Relaxed structures: Ba2FeBiO6

One point defect at a time was put into Ba2FeBiO6: O vacancy; H interstitial. The perfect cell has 30 atoms. Its lattice was held, and the atoms relaxed.

Ba2FeBiO6 (I4/mmm), spin-polarized, not the ground state, relaxed in r2SCAN:
{"group": "I4/mmm", "cell": {"a": 5.86, "c": 8.288}, "sites": [["Ba", "4d", 0, 0.5, 0.25], ["Bi", "2a", 0, 0, 0], ["Fe", "2b", 0, 0, 0.5], ["O", "4e", 0, 0, 0.2706], ["O", "8h", 0.2291, 0.2291, 0.5]]}

Ba2FeBiO6 (I4/mmm), spin-polarized, not the ground state, relaxed in PBEsol:
{"group": "I4/mmm", "cell": {"a": 5.828, "c": 8.242}, "sites": [["Ba", "4d", 0, 0.5, 0.25], ["Bi", "2a", 0, 0, 0], ["Fe", "2b", 0, 0, 0.5], ["O", "4e", 0, 0, 0.2726], ["O", "8h", 0.2272, 0.2272, 0.5]]}

A neutral O vacancy in Ba2FeBiO6 (I4/mmm), 30-atom cell, spin-polarized, not the ground state, relaxed in r2SCAN (doubtful: the result may have an error that comes from the set-up or the analysis):
{"group": "Fmm2", "cell": {"a": 8.288, "b": 24.863, "c": 8.288}, "sites": [["Ba", "8b", 0.25, 0.25, 0.4155], ["Ba", "16e", 0.2446, 0.0875, 0.4196], ["Bi", "4a", 0, 0, 0.6737], ["Bi", "8c", 0, 0.168, 0.1644], ["Fe", "4a", 0, 0, 0.1838], ["Fe", "8c", 0, 0.1668, 0.668], ["O", "4a", 0, 0, 0.4237], ["O", "8c", 0, 0.0725, 0.1413], ["O", "8c", 0, 0.0885, 0.6751], ["O", "8c", 0, 0.1639, 0.4336], ["O", "8c", 0, 0.1677, 0.9], ["O", "8c", 0, 0.245, 0.664], ["O", "8d", 0.2244, 0, 0.1566], ["O", "16e", 0.2322, 0.1662, 0.6661]]}

A neutral O vacancy in Ba2FeBiO6 (I4/mmm), 30-atom cell, spin-polarized, not the ground state, relaxed in PBEsol (doubtful: the result may have an error that comes from the set-up or the analysis):
{"group": "Fmm2", "cell": {"a": 8.242, "b": 24.727, "c": 8.242}, "sites": [["Ba", "8b", 0.25, 0.25, 0.4156], ["Ba", "16e", 0.2436, 0.0875, 0.4211], ["Bi", "4a", 0, 0, 0.6752], ["Bi", "8c", 0, 0.1678, 0.1648], ["Fe", "4a", 0, 0, 0.1807], ["Fe", "8c", 0, 0.1668, 0.6683], ["O", "4a", 0, 0, 0.4218], ["O", "8c", 0, 0.0731, 0.1424], ["O", "8c", 0, 0.09, 0.6769], ["O", "8c", 0, 0.1638, 0.4388], ["O", "8c", 0, 0.1685, 0.895], ["O", "8c", 0, 0.2426, 0.6622], ["O", "8d", 0.2233, 0, 0.1529], ["O", "16e", 0.2274, 0.1663, 0.6663]]}

A neutral H interstitial in Ba2FeBiO6 (I4/mmm), 30-atom cell, spin-polarized, not the ground state, relaxed in r2SCAN:
31
Lattice="-4.1439 -4.1439 0 -4.1439 4.1439 0 0 4.1439 -12.4317" pbc="T T T"
Ba -6.22 2.042 -10.524
Ba -2.087 2.065 -10.45
O -4.171 4.126 -10.52
O -4.207 0.052 -10.185
Fe -4.255 0.169 -8.288
O -3.792 1.953 -8.288
H -7.556 2.402 -8.288
O -6.431 3.76 -8.288
Bi -4.223 4.04 -8.288
O -1.977 4.461 -8.288
O -4.378 6.369 -8.288
O -4.207 0.052 -6.39
Ba -6.22 2.042 -6.052
Ba -2.087 2.065 -6.125
O -4.171 4.126 -6.056
O -4.135 -2.239 -4.137
O -6.392 -0.044 -4.126
Bi -4.162 -0.01 -4.122
O -1.939 0.018 -4.13
O -4.186 2.216 -4.121
Fe -4.165 4.133 -4.13
O -4.169 4.139 -2.215
Ba -6.236 2.062 -2.061
Ba -2.092 2.062 -2.083
O -4.169 -0.005 -1.929
O -4.186 -1.928 -0.023
O -6.083 0.018 -0.014
Fe -4.165 -0.011 -0.014
O -2.248 -0.044 -0.018
Bi -0.018 -0.01 -0.022
O -4.135 1.905 -0.007

A neutral H interstitial in Ba2FeBiO6 (I4/mmm), 30-atom cell, spin-polarized, not the ground state, relaxed in PBEsol:
31
Lattice="-4.1211 -4.1211 0 -4.1211 4.1211 0 0 4.1211 -12.3633" pbc="T T T"
Ba -6.186 2.015 -10.482
O -4.141 4.098 -10.49
Ba -2.082 2.051 -10.414
O -4.183 0.063 -10.099
Fe -4.232 0.164 -8.242
O -3.749 1.902 -8.242
H -7.514 2.431 -8.242
O -6.445 3.714 -8.242
Bi -4.231 4.021 -8.242
O -1.913 4.516 -8.242
O -4.391 6.409 -8.242
O -4.183 0.063 -6.386
Ba -2.082 2.051 -6.07
Ba -6.186 2.015 -6.003
O -4.141 4.098 -5.994
O -4.099 -2.262 -4.116
O -6.384 -0.062 -4.103
Bi -4.136 -0.018 -4.094
O -1.894 0.023 -4.11
O -4.172 2.227 -4.099
Fe -4.141 4.102 -4.108
O -4.143 4.11 -2.24
Ba -6.199 2.044 -2.05
Ba -2.078 2.044 -2.071
O -4.143 -0.011 -1.882
O -4.172 -1.894 -0.022
O -2.263 -0.062 -0.018
O -6.015 0.023 -0.011
Fe -4.141 -0.019 -0.013
O -4.099 1.86 -0.006
Bi -4.136 4.103 -0.027
